Relaxed structures: Ta2O5

The amount of Pt in Ta2O5 was varied, by putting it in place of one Ta atom in cells of 28 and 14 atoms. In each cell the atoms and the lattice relaxed.

Pt substituting for Ta in Ta2O5 (Pmmn), 12.5% Pt, spin-polarized, relaxed in r2SCAN:
28
Lattice="-3.8601 0.0002 -3.8428 3.8601 0.0002 -3.8428 0 -12.9307 0.0008" pbc="T T T"
O -0.001 -10.928 -5.763
O -1.93 -8.448 -5.76
O -1.93 -4.511 -5.763
O 1.93 -4.514 -5.763
O -0.002 -1.894 -5.765
O -3.822 -12.918 -3.842
O -0.038 -12.918 -3.842
Ta 0.029 -11.05 -3.842
Ta 3.831 -11.05 -3.842
O 1.93 -10.567 -3.843
O -1.93 -10.501 -3.841
O 0.021 -8.8 -3.842
O 3.84 -8.8 -3.842
Pt -1.93 -8.495 -3.842
Ta 1.93 -8.308 -3.842
O -1.93 -6.526 -3.843
O 1.93 -6.443 -3.84
Ta -1.93 -4.699 -3.84
Ta 1.93 -4.544 -3.84
O -3.852 -4.077 -3.842
O -0.008 -4.077 -3.842
O -1.93 -2.389 -3.842
O 1.93 -2.381 -3.844
Ta -3.837 -1.924 -3.848
Ta -0.023 -1.924 -3.848
O 0.001 -10.928 -1.92
O -1.93 -8.446 -1.924
O 0.002 -1.894 -1.923

Pt substituting for Ta in Ta2O5 (Pmmn), 12.5% Pt, spin-polarized, relaxed in PBEsol:
28
Lattice="-3.8601 0.0001 -3.842 3.8601 0.0001 -3.842 0 -12.9009 0.0003" pbc="T T T"
O 0 -10.897 -5.763
O -1.93 -4.5 -5.762
O 0 -1.882 -5.764
O -3.815 -12.889 -3.842
O -0.045 -12.889 -3.842
Ta 0.027 -11.023 -3.842
Ta 3.833 -11.023 -3.842
O -1.93 -10.476 -3.841
O 1.93 -10.541 -3.842
O 0.012 -8.769 -3.842
O 3.848 -8.769 -3.842
Pt -1.93 -8.475 -3.842
Ta 1.93 -8.302 -3.842
O -1.93 -6.515 -3.842
O 1.93 -6.431 -3.841
Ta -1.93 -4.684 -3.841
Ta 1.93 -4.538 -3.841
O -3.854 -4.07 -3.842
O -0.006 -4.07 -3.842
O -1.93 -2.395 -3.842
O 1.93 -2.373 -3.842
Ta -3.839 -1.929 -3.844
Ta -0.021 -1.929 -3.844
O 0 -10.897 -1.921
O -1.93 -8.432 -1.921
O 1.93 -8.433 -1.92
O -1.93 -4.501 -1.921
O 0 -1.882 -1.922

Pt substituting for Ta in Ta2O5 (Pmmn), 12.5% Pt, spin-polarized, relaxed in r2SCAN+rVV10:
28
Lattice="-3.8532 -0.0001 -3.8374 3.8532 -0.0001 -3.8374 0 -12.9014 -0.0002" pbc="T T T"
O 0 -10.893 -5.756
O -1.927 -8.431 -5.752
O 0.001 -1.892 -5.756
O -3.811 -12.889 -3.838
O -0.042 -12.889 -3.838
Ta 0.028 -11.024 -3.838
Ta 3.826 -11.024 -3.838
O -1.927 -10.482 -3.838
O 1.927 -10.542 -3.837
O 0.019 -8.777 -3.838
O 3.834 -8.777 -3.838
Pt -1.927 -8.478 -3.837
Ta 1.927 -8.294 -3.837
O -1.927 -6.516 -3.837
O 1.927 -6.429 -3.838
Ta -1.927 -4.689 -3.838
Ta 1.927 -4.535 -3.838
O -3.846 -4.071 -3.837
O -0.008 -4.071 -3.837
O -1.927 -2.389 -3.838
O 1.927 -2.374 -3.837
Ta -3.83 -1.922 -3.837
Ta -0.023 -1.922 -3.837
O 0 -10.893 -1.919
O -1.927 -8.433 -1.923
O -1.927 -4.496 -1.92
O 1.927 -4.498 -1.918
O -0.001 -1.892 -1.919

Pt substituting for Ta in Ta2O5 (Pmmn), 25% Pt, spin-polarized, relaxed in r2SCAN:
14
Lattice="-3.8768 0 0 0 0 -3.8368 0 -12.8594 0" pbc="T T T"
O 0 -10.869 -1.918
O -1.938 -8.245 -1.918
O -1.938 -4.467 -1.918
O 0 -1.861 -1.918
O 0 -12.849 0
Ta 0 -10.994 0
O -1.938 -10.439 0
O 0 -8.813 0
Pt -1.938 -8.397 0
O -1.938 -6.463 0
Ta -1.938 -4.633 0
O 0 -4.071 0
O -1.938 -2.386 0
Ta 0 -1.958 0

Pt substituting for Ta in Ta2O5 (Pmmn), 25% Pt, spin-polarized, relaxed in PBEsol (doubtful):
14
Lattice="-3.8752 0 0 0 0 -3.8316 0 -12.8417 0" pbc="T T T"
O 0 -10.858 -1.916
O -1.938 -8.222 -1.916
O -1.938 -4.454 -1.916
O 0 -1.85 -1.916
O 0 -12.835 0
Ta 0 -10.979 0
O -1.938 -10.419 0
O 0 -8.806 0
Pt -1.938 -8.387 0
O -1.938 -6.457 0
Ta -1.938 -4.627 0
O 0 -4.068 0
O -1.938 -2.387 0
Ta 0 -1.964 0

Pt substituting for Ta in Ta2O5 (Pmmn), 25% Pt, spin-polarized, relaxed in r2SCAN+rVV10:
14
Lattice="-3.8692 0 0 0 0 -3.8317 0 -12.8296 0" pbc="T T T"
O 0 -10.833 -1.916
O -1.935 -8.255 -1.916
O -1.935 -4.451 -1.916
O 0 -1.858 -1.916
O 0 -12.818 0
Ta 0 -10.964 0
O -1.935 -10.416 0
O 0 -8.786 0
Pt -1.935 -8.376 0
O -1.935 -6.449 0
Ta -1.935 -4.62 0
O 0 -4.063 0
O -1.935 -2.381 0
Ta 0 -1.952 0
